Orthorhombic CsRbSnFI5 from first principles

This crystal was modelled from Cs2SnClI5 (I4mm; itself made from Cs2SnI6 by substitution) by replacing 50% of the Cs by Rb in an ordered pattern, then replacing Cl by F.

r2SCAN: meta-GGA DFT (VASP), gave the structure
HSE06@PBE: hybrid DFT (GPAW), at the r2SCAN geometry
PBEsol: plane-wave DFT (GPAW), relaxed for itself

Computing times, on virtual CPUs of a shared server
Method | k-points | One run
r2SCAN (VASP) | 4×4×4 | not given
r2SCAN (GPAW) | 4×4×4 | 14 min on 8 CPUs
PBEsol (GPAW) | 4×4×4 | 5.7 min on 2 CPUs
HSE06@PBE (GPAW) | 3×3×3 | 3.2 min on 4 CPUs
One run is the wall time to compute the 9-atom cell from scratch, at fixed geometry with those k-points, plus any analysis of its bands, orbitals and charges, which differs between methods.

A machine-learned potential finds that this structure, once disturbed, distorts and gains at least 13 meV per atom. Spin-orbit coupling is left out of the properties listed below, though the crystal holds I. The formation energy's elemental references include the I2 molecule.

The crystal is orthorhombic (Imm2). Its primitive cell in POSCAR format:
CsRbSnFI5
1.0
-4.1657 4.1981 5.6092
4.1657 -4.1981 5.6092
4.1657 4.1981 -5.6092
F Sn I Rb Cs
1 1 5 1 1
Direct
0.8169 0.8169 0
0.9936 0.9936 0
0.2313 0.2325 0.486
0.2479 0.2479 0
0.7465 0.7453 0.514
0.7465 0.2325 0.0012
0.2313 0.7453 0.9988
0.2448 0.7448 0.5
0.7412 0.2412 0.5

At 0 K, the machine-learned potential PET-MAD-S 1.6 finds it unstable, with imaginary vibration at the zone centre (down to 30i cm⁻¹).

Method | Band gap (eV) | Formation energy (eV/atom) | Volume per atom (Å³) | Harmonic-mean electron mass (m_e)
r2SCAN | 1.00 | −1.463 | 43.60 | 0.311
HSE06@PBE | 1.44 | n/a | n/a | n/a
PBEsol | 0.50 | −1.362 | 41.21 | 0.218

In r2SCAN the gap is direct; the valence edge is mainly I p; the conduction edge is mainly Sn s and I p.